Relaxed structures: BaHBrCl

Biaxial strain was applied to BaHBrCl in the (001) plane. Positive strain is tensile. Indices refer to the conventional cell of the ordered crystal (Pm). The atoms and the rest of the lattice relaxed, so that the only stress is the imposed one.

BaHBrCl (Pm), relaxed in WC (SIESTA):
{"group": "Pm", "cell": {"a": 5.205, "b": 5.284, "c": 7.429, "beta": 91.24}, "sites": [["Ba", "1a", 0.0018, 0, 0.0014], ["Ba", "1b", 0.5046, 0.5, 0.5014], ["Br", "1a", 0.4939, 0, 0.7509], ["Br", "1b", 0.9984, 0.5, 0.2449], ["Cl", "1a", 0.5074, 0, 0.2523], ["Cl", "1b", 0.0051, 0.5, 0.7536], ["H", "1a", 0.0541, 0, 0.5318], ["H", "1a", 0.9346, 0, 0.4637]]}

BaHBrCl (Pm), -1% biaxial strain in the (001) plane, relaxed in r2SCAN (our DFT code):
{"group": "Pm", "cell": {"a": 5.276, "b": 5.325, "c": 7.658, "beta": 90.73}, "sites": [["Ba", "1a", 0.0015, 0, 0.0009], ["Ba", "1b", 0.503, 0.5, 0.5008], ["Br", "1a", 0.4969, 0, 0.7532], ["Br", "1b", 0.9997, 0.5, 0.2448], ["Cl", "1a", 0.5043, 0, 0.2512], ["Cl", "1b", 0.0021, 0.5, 0.7514], ["H", "1a", 0.0434, 0, 0.5354], ["H", "1a", 0.9491, 0, 0.4623]]}

BaHBrCl (Pm), -1% biaxial strain in the (001) plane, relaxed in PBEsol (our DFT code):
{"group": "Pm", "cell": {"a": 5.183, "b": 5.242, "c": 7.539, "beta": 90.9}, "sites": [["Ba", "1a", 0.0016, 0, 0.001], ["Ba", "1b", 0.5039, 0.5, 0.5009], ["Br", "1a", 0.4958, 0, 0.7521], ["Br", "1b", 0.9997, 0.5, 0.2451], ["Cl", "1a", 0.5055, 0, 0.251], ["Cl", "1b", 0.0027, 0.5, 0.7524], ["H", "1a", 0.0427, 0, 0.5382], ["H", "1a", 0.9481, 0, 0.4593]]}

BaHBrCl (Pm), -1% biaxial strain in the (001) plane, relaxed in r2SCAN+D4 (our DFT code):
{"group": "Pm", "cell": {"a": 5.255, "b": 5.302, "c": 7.629, "beta": 90.71}, "sites": [["Ba", "1a", 0.0015, 0, 0.0008], ["Ba", "1b", 0.5028, 0.5, 0.5008], ["Br", "1a", 0.497, 0, 0.7533], ["Br", "1b", 0.9996, 0.5, 0.2446], ["Cl", "1a", 0.5042, 0, 0.2512], ["Cl", "1b", 0.0022, 0.5, 0.7515], ["H", "1a", 0.0426, 0, 0.5363], ["H", "1a", 0.9501, 0, 0.4615]]}

BaHBrCl (Pm), -1% biaxial strain in the (001) plane, relaxed in WC (SIESTA):
{"group": "Pm", "cell": {"a": 5.152, "b": 5.23, "c": 7.524, "beta": 91.07}, "sites": [["Ba", "1a", 0.0013, 0, 0.0012], ["Ba", "1b", 0.5041, 0.5, 0.5012], ["Br", "1a", 0.4943, 0, 0.7511], ["Br", "1b", 0.9986, 0.5, 0.2447], ["Cl", "1a", 0.5064, 0, 0.2514], ["Cl", "1b", 0.0041, 0.5, 0.7538], ["H", "1a", 0.042, 0, 0.541], ["H", "1a", 0.9492, 0, 0.4557]]}

BaHBrCl (Pm), -0.5% biaxial strain in the (001) plane, relaxed in r2SCAN+D4 (our DFT code):
{"group": "Pm", "cell": {"a": 5.281, "b": 5.329, "c": 7.598, "beta": 90.73}, "sites": [["Ba", "1a", 0.0015, 0, 0.0009], ["Ba", "1b", 0.5028, 0.5, 0.5008], ["Br", "1a", 0.497, 0, 0.7533], ["Br", "1b", 0.9996, 0.5, 0.2447], ["Cl", "1a", 0.5042, 0, 0.2513], ["Cl", "1b", 0.0022, 0.5, 0.7513], ["H", "1a", 0.0435, 0, 0.5357], ["H", "1a", 0.9492, 0, 0.462]]}

BaHBrCl (Pm), -0.5% biaxial strain in the (001) plane, relaxed in WC (SIESTA):
{"group": "Pm", "cell": {"a": 5.178, "b": 5.257, "c": 7.473, "beta": 91.2}, "sites": [["Ba", "1a", 0.0017, 0, 0.0013], ["Ba", "1b", 0.5046, 0.5, 0.5013], ["Br", "1a", 0.4939, 0, 0.751], ["Br", "1b", 0.9985, 0.5, 0.2448], ["Cl", "1a", 0.5072, 0, 0.252], ["Cl", "1b", 0.0048, 0.5, 0.7538], ["H", "1a", 0.05, 0, 0.5354], ["H", "1a", 0.9393, 0, 0.4604]]}

BaHBrCl (Pm), +0.5% biaxial strain in the (001) plane, relaxed in r2SCAN (our DFT code):
{"group": "Pm", "cell": {"a": 5.356, "b": 5.405, "c": 7.55, "beta": 90.76}, "sites": [["Ba", "1a", 0.0015, 0, 0.0011], ["Ba", "1b", 0.5029, 0.5, 0.501], ["Br", "1a", 0.4968, 0, 0.7531], ["Br", "1b", 0.9996, 0.5, 0.245], ["Cl", "1a", 0.5043, 0, 0.2521], ["Cl", "1b", 0.002, 0.5, 0.7511], ["H", "1a", 0.0548, 0, 0.5256], ["H", "1a", 0.938, 0, 0.471]]}

BaHBrCl (Pm), +0.5% biaxial strain in the (001) plane, relaxed in PBEsol (our DFT code):
{"group": "Pm", "cell": {"a": 5.261, "b": 5.321, "c": 7.425, "beta": 90.96}, "sites": [["Ba", "1a", 0.0016, 0, 0.0013], ["Ba", "1b", 0.5039, 0.5, 0.5012], ["Br", "1a", 0.4955, 0, 0.752], ["Br", "1b", 0.9994, 0.5, 0.2453], ["Cl", "1a", 0.5056, 0, 0.2519], ["Cl", "1b", 0.0027, 0.5, 0.7521], ["H", "1a", 0.0561, 0, 0.5274], ["H", "1a", 0.9352, 0, 0.4687]]}

BaHBrCl (Pm), +0.5% biaxial strain in the (001) plane, relaxed in r2SCAN+D4 (our DFT code):
{"group": "Pm", "cell": {"a": 5.334, "b": 5.382, "c": 7.518, "beta": 90.74}, "sites": [["Ba", "1a", 0.0015, 0, 0.0011], ["Ba", "1b", 0.5028, 0.5, 0.501], ["Br", "1a", 0.497, 0, 0.7533], ["Br", "1b", 0.9995, 0.5, 0.2448], ["Cl", "1a", 0.5041, 0, 0.2521], ["Cl", "1b", 0.0022, 0.5, 0.7511], ["H", "1a", 0.0555, 0, 0.5253], ["H", "1a", 0.9376, 0, 0.4713]]}

BaHBrCl (Pm), +0.5% biaxial strain in the (001) plane, relaxed in WC (SIESTA):
{"group": "Pm", "cell": {"a": 5.23, "b": 5.31, "c": 7.368, "beta": 90.98}, "sites": [["Ba", "1a", 0.0016, 0, 0.0014], ["Ba", "1b", 0.5035, 0.5, 0.5014], ["Br", "1a", 0.4952, 0, 0.7508], ["Br", "1b", 0.9985, 0.5, 0.2445], ["Cl", "1a", 0.5058, 0, 0.2531], ["Cl", "1b", 0.0042, 0.5, 0.7529], ["H", "1a", 0.0661, 0, 0.5185], ["H", "1a", 0.9251, 0, 0.4774]]}

BaHBrCl (Pm), +1% biaxial strain in the (001) plane, relaxed in r2SCAN (our DFT code):
{"group": "Pm", "cell": {"a": 5.383, "b": 5.432, "c": 7.52, "beta": 90.74}, "sites": [["Ba", "1a", 0.0014, 0, 0.0012], ["Ba", "1b", 0.5028, 0.5, 0.5011], ["Br", "1a", 0.4969, 0, 0.7531], ["Br", "1b", 0.9996, 0.5, 0.245], ["Cl", "1a", 0.5041, 0, 0.2523], ["Cl", "1b", 0.0019, 0.5, 0.7509], ["H", "1a", 0.0566, 0, 0.5233], ["H", "1a", 0.9366, 0, 0.4731]]}

BaHBrCl (Pm), +1% biaxial strain in the (001) plane, relaxed in PBEsol (our DFT code):
{"group": "Pm", "cell": {"a": 5.287, "b": 5.348, "c": 7.393, "beta": 90.99}, "sites": [["Ba", "1a", 0.0016, 0, 0.0014], ["Ba", "1b", 0.504, 0.5, 0.5013], ["Br", "1a", 0.4954, 0, 0.752], ["Br", "1b", 0.9994, 0.5, 0.2454], ["Cl", "1a", 0.5057, 0, 0.252], ["Cl", "1b", 0.0028, 0.5, 0.752], ["H", "1a", 0.0561, 0, 0.527], ["H", "1a", 0.9349, 0, 0.4689]]}

BaHBrCl (Pm), +1% biaxial strain in the (001) plane, relaxed in r2SCAN+D4 (our DFT code):
{"group": "Pm", "cell": {"a": 5.361, "b": 5.409, "c": 7.485, "beta": 90.7}, "sites": [["Ba", "1a", 0.0014, 0, 0.0012], ["Ba", "1b", 0.5026, 0.5, 0.5011], ["Br", "1a", 0.4971, 0, 0.7533], ["Br", "1b", 0.9994, 0.5, 0.2449], ["Cl", "1a", 0.5039, 0, 0.2524], ["Cl", "1b", 0.002, 0.5, 0.7509], ["H", "1a", 0.0583, 0, 0.5219], ["H", "1a", 0.9354, 0, 0.4744]]}

BaHBrCl (Pm), +1% biaxial strain in the (001) plane, relaxed in WC (SIESTA):
{"group": "Pm", "cell": {"a": 5.257, "b": 5.336, "c": 7.338, "beta": 91.09}, "sites": [["Ba", "1a", 0.0015, 0, 0.0015], ["Ba", "1b", 0.504, 0.5, 0.5015], ["Br", "1a", 0.4947, 0, 0.7508], ["Br", "1b", 0.9986, 0.5, 0.2449], ["Cl", "1a", 0.5064, 0, 0.2528], ["Cl", "1b", 0.0044, 0.5, 0.7531], ["H", "1a", 0.0646, 0, 0.52], ["H", "1a", 0.9258, 0, 0.4754]]}

BaHBrCl (Pm), +1% biaxial strain in the (001) plane, other dimensions held, relaxed in r2SCAN (our DFT code):
{"group": "Pm", "cell": {"a": 5.383, "b": 5.432, "c": 7.586, "beta": 90.78}, "sites": [["Ba", "1a", 0.0015, 0, 0.0011], ["Ba", "1b", 0.5033, 0.5, 0.501], ["Br", "1a", 0.4966, 0, 0.7532], ["Br", "1b", 0.9999, 0.5, 0.245], ["Cl", "1a", 0.5047, 0, 0.252], ["Cl", "1b", 0.0019, 0.5, 0.7509], ["H", "1a", 0.0499, 0, 0.5297], ["H", "1a", 0.9421, 0, 0.4671]]}

BaHBrCl (Pm), +1% biaxial strain in the (001) plane, other dimensions held, relaxed in PBEsol (our DFT code):
{"group": "Pm", "cell": {"a": 5.287, "b": 5.348, "c": 7.461, "beta": 90.98}, "sites": [["Ba", "1a", 0.0016, 0, 0.0014], ["Ba", "1b", 0.5042, 0.5, 0.5012], ["Br", "1a", 0.4954, 0, 0.752], ["Br", "1b", 0.9997, 0.5, 0.2454], ["Cl", "1a", 0.5058, 0, 0.2519], ["Cl", "1b", 0.0024, 0.5, 0.752], ["H", "1a", 0.0552, 0, 0.5278], ["H", "1a", 0.9358, 0, 0.4684]]}

BaHBrCl (Pm), +1% biaxial strain in the (001) plane, other dimensions held, relaxed in r2SCAN+D4 (our DFT code):
{"group": "Pm", "cell": {"a": 5.361, "b": 5.409, "c": 7.555, "beta": 90.77}, "sites": [["Ba", "1a", 0.0015, 0, 0.0011], ["Ba", "1b", 0.5031, 0.5, 0.501], ["Br", "1a", 0.4967, 0, 0.7534], ["Br", "1b", 0.9997, 0.5, 0.2448], ["Cl", "1a", 0.5045, 0, 0.252], ["Cl", "1b", 0.0021, 0.5, 0.7509], ["H", "1a", 0.051, 0, 0.5292], ["H", "1a", 0.9412, 0, 0.4677]]}

BaHBrCl (Pm), +1% biaxial strain in the (001) plane, other dimensions held, relaxed in WC (SIESTA):
{"group": "Pm", "cell": {"a": 5.257, "b": 5.336, "c": 7.43, "beta": 91.25}, "sites": [["Ba", "1a", 0.0019, 0, 0.0016], ["Ba", "1b", 0.5047, 0.5, 0.5016], ["Br", "1a", 0.494, 0, 0.7509], ["Br", "1b", 0.9985, 0.5, 0.245], ["Cl", "1a", 0.5073, 0, 0.2527], ["Cl", "1b", 0.0047, 0.5, 0.7532], ["H", "1a", 0.0598, 0, 0.5253], ["H", "1a", 0.9292, 0, 0.4697]]}
